Relaxed structures: VCrAs2

Films of VCrAs2 with (010) faces were cut to different thicknesses. Each has the bulk's composition, and bare surfaces. Indices refer to the conventional cell of the ordered crystal (Pmc21). The in-plane lattice was held at the bulk's, and all atoms relaxed.

VCrAs2 (Pmc21), relaxed in LDA (CP2K):
{"group": "Pmc2_1", "cell": {"a": 3.219, "b": 6.103, "c": 5.629}, "sites": [["As", "2a", 0, 0.1862, 0.1903], ["As", "2b", 0.5, 0.328, 0.8065], ["Cr", "2a", 0, 0.4347, 0.5092], ["V", "2b", 0.5, 0.0631, 0.494]]}

The (010) surface of VCrAs2 (Pmc21), 6.2 Å film, relaxed in r2SCAN (our DFT code):
8
Lattice="5.7124 0 0 0 3.3057 0 0 0 18.3735" pbc="T T F"
V 2.76 1.653 6.979
As 1.005 0 7.084
As 4.761 1.653 8.137
Cr 2.899 0 8.677
Cr 0.043 0 9.696
As 1.905 1.653 10.236
As 3.861 0 11.289
V 5.616 1.653 11.395

The (010) surface of VCrAs2 (Pmc21), 6.2 Å film, relaxed in PBEsol (our DFT code):
8
Lattice="5.6668 0 0 0 3.2451 0 0 0 18.3735" pbc="T T F"
V 2.756 1.623 6.948
As 0.971 0 7.107
As 4.735 1.623 8.128
Cr 2.872 0 8.663
Cr 0.038 0 9.71
As 1.901 1.623 10.246
As 3.805 0 11.266
V 5.589 1.623 11.426

The (010) surface of VCrAs2 (Pmc21), 6.2 Å film, relaxed in LDA (CP2K):
8
Lattice="5.6295 0 0 0 3.2192 0 0 0 18.3735" pbc="T T F"
V 2.737 1.61 6.972
As 0.959 0 7.114
As 4.71 1.61 8.14
Cr 2.853 0 8.663
Cr 0.039 0 9.71
As 1.895 1.61 10.234
As 3.774 0 11.26
V 5.552 1.61 11.401

The (010) surface of VCrAs2 (Pmc21), 12.3 Å film, relaxed in r2SCAN (our DFT code):
16
Lattice="5.7124 0 0 0 3.3057 0 0 0 24.5244" pbc="T T F"
V 2.736 1.653 7.008
As 1 0 7.111
As 4.742 1.653 8.12
Cr 2.886 0 8.708
Cr 0.063 0 9.587
As 1.738 1.653 10.233
As 3.989 0 11.138
V 5.698 1.653 11.895
V 2.842 1.653 12.629
As 1.132 0 13.386
As 4.594 1.653 14.291
Cr 2.919 0 14.937
Cr 0.029 0 15.816
As 1.886 1.653 16.404
As 3.856 0 17.413
V 5.592 1.653 17.516

The (010) surface of VCrAs2 (Pmc21), 12.3 Å film, relaxed in LDA (CP2K):
16
Lattice="5.6295 0 0 0 3.2192 0 0 0 24.5244" pbc="T T F"
V 2.708 1.61 7.038
As 0.952 0 7.172
As 4.687 1.61 8.158
Cr 2.833 0 8.732
Cr 0.074 0 9.617
As 1.738 1.61 10.273
As 3.916 0 11.127
V 5.61 1.61 11.897
V 2.795 1.61 12.627
As 1.101 0 13.397
As 4.553 1.61 14.251
Cr 2.889 0 14.907
Cr 0.018 0 15.793
As 1.872 1.61 16.366
As 3.767 0 17.352
V 5.523 1.61 17.486

The (010) surface of VCrAs2 (Pmc21), 18.5 Å film, relaxed in r2SCAN (our DFT code):
24
Lattice="5.7124 0 0 0 3.3057 0 0 0 30.6752" pbc="T T F"
V 2.736 1.653 7.009
As 0.998 0 7.112
As 4.742 1.653 8.122
Cr 2.884 0 8.708
Cr 0.064 0 9.591
As 1.742 1.653 10.232
As 3.983 0 11.149
V 5.694 1.653 11.875
V 2.826 1.653 12.638
As 1.098 0 13.396
As 4.596 1.653 14.294
Cr 2.913 0 14.925
Cr 0.056 0 15.75
As 1.74 1.653 16.381
As 3.954 0 17.279
V 5.682 1.653 18.037
V 2.838 1.653 18.8
As 1.127 0 19.526
As 4.598 1.653 20.443
Cr 2.92 0 21.084
Cr 0.028 0 21.967
As 1.886 1.653 22.554
As 3.854 0 23.563
V 5.592 1.653 23.666

The (010) surface of VCrAs2 (Pmc21), 18.5 Å film, relaxed in PBEsol (our DFT code):
24
Lattice="5.6668 0 0 0 3.2451 0 0 0 30.6752" pbc="T T F"
V 2.727 1.623 6.99
As 0.96 0 7.142
As 4.712 1.623 8.125
Cr 2.849 0 8.703
Cr 0.074 0 9.6
As 1.751 1.623 10.26
As 3.937 0 11.131
V 5.645 1.623 11.879
V 2.8 1.623 12.637
As 1.08 0 13.417
As 4.576 1.623 14.274
Cr 2.89 0 14.934
Cr 0.057 0 15.741
As 1.743 1.623 16.402
As 3.914 0 17.259
V 5.633 1.623 18.039
V 2.811 1.623 18.796
As 1.103 0 19.545
As 4.585 1.623 20.415
Cr 2.907 0 21.075
Cr 0.016 0 21.972
As 1.879 1.623 22.55
As 3.793 0 23.533
V 5.56 1.623 23.685

The (010) surface of VCrAs2 (Pmc21), 18.5 Å film, relaxed in LDA (CP2K):
24
Lattice="5.6295 0 0 0 3.2192 0 0 0 30.6752" pbc="T T F"
V 2.705 1.61 7.062
As 0.949 0 7.198
As 4.685 1.61 8.181
Cr 2.829 0 8.754
Cr 0.074 0 9.643
As 1.739 1.61 10.296
As 3.913 0 11.162
V 5.607 1.61 11.907
V 2.783 1.61 12.656
As 1.076 0 13.431
As 4.546 1.61 14.285
Cr 2.872 0 14.938
Cr 0.057 0 15.737
As 1.731 1.61 16.39
As 3.891 0 17.244
V 5.598 1.61 18.019
V 2.793 1.61 18.768
As 1.098 0 19.514
As 4.554 1.61 20.379
Cr 2.888 0 21.032
Cr 0.014 0 21.921
As 1.871 1.61 22.494
As 3.763 0 23.477
V 5.519 1.61 23.613
